Relaxed structures: SnSi2

In strained SnSi2, one Si atom in 20 (next to 4 Si) was replaced by P or As. All runs used one cell of 30 atoms, in which the atoms and the lattice normal to the strained plane relaxed.

SnSi2 (F222), under +1.6% of biaxial strain in the (110) plane, relaxed in PBEsol (VASP):
{"group": "F222", "cell": {"a": 5.713, "b": 5.892, "c": 17.713}, "sites": [["Si", "4b", 0, 0, 0.5], ["Si", "4d", 0.25, 0.25, 0.75], ["Si", "8h", 0.25, 0.25, 0.073], ["Sn", "8g", 0, 0, 0.1619]]}

P substituting for Si (next to 4 Si) in SnSi2 (F222), under +1.6% of biaxial strain in the (110) plane, 1 in 20, relaxed in PBEsol (VASP):
30
Lattice="2.9456 0 -8.5398 -8.8377 0 -2.847 2.9461 8.8563 5.6934" pbc="T T T"
Si -4.419 1.283 -9.963
Sn -2.938 2.87 -8.572
Si -5.9 0.014 -8.541
P 0 0.002 -8.54
Si -1.469 1.283 -7.138
Si -4.408 4.412 -7.113
Sn -5.892 2.859 -5.693
Sn 0.012 2.853 -5.7
Sn -2.947 5.987 -5.698
Si -4.41 1.283 -4.286
Si 1.463 1.283 -4.254
Si -1.473 4.412 -4.27
Si 1.478 7.58 -4.258
Si -5.883 0.014 -2.846
Sn -2.958 2.853 -2.84
Sn 0.001 5.987 -2.842
Si -1.477 1.283 -1.402
Si 1.462 4.412 -1.427
Si -4.416 4.452 -1.444
Si -1.484 7.563 -1.436
Si 4.414 7.58 -1.435
Sn -0.008 2.87 0.032
Sn -2.946 5.994 0
Sn 2.921 6.003 -0.016
Si 0.004 8.842 -0.018
Si -1.476 4.452 1.443
Si -4.408 7.563 1.436
Si 1.473 7.58 1.423
Sn 0.025 6.003 2.863
Si 2.942 8.842 2.865

As substituting for Si (next to 4 Si) in SnSi2 (F222), under +1.6% of biaxial strain in the (110) plane, 1 in 20, relaxed in PBEsol (VASP):
30
Lattice="2.9453 0 -8.6057 -8.8378 0 -2.8692 2.9463 8.8563 5.7375" pbc="T T T"
Si -4.42 1.286 -10.041
Si -5.867 0.01 -8.592
As -0.001 0.002 -8.606
Sn -2.959 2.879 -8.622
Si -4.428 4.426 -7.166
Si -1.531 1.33 -7.123
Sn -2.935 5.979 -5.751
Sn -5.892 2.856 -5.738
Sn 0.016 2.864 -5.729
Si 1.411 7.533 -4.351
Si -4.428 1.281 -4.301
Si 1.482 1.281 -4.305
Si -1.473 4.417 -4.303
Si -5.917 0.01 -2.883
Sn -2.963 2.864 -2.877
Sn -0.012 5.979 -2.855
Si -1.415 1.33 -1.483
Si -4.413 4.436 -1.434
Si 1.481 4.426 -1.44
Si 4.48 7.533 -1.386
Si -1.467 7.566 -1.427
Sn 0.012 2.879 0.016
Sn -2.946 5.997 0
Sn 2.937 5.992 0.005
Si -0.011 8.845 0.018
Si -1.478 4.436 1.434
Si -4.425 7.566 1.426
Si 1.473 7.575 1.434
Sn 0.009 5.992 2.864
Si 2.957 8.845 2.851
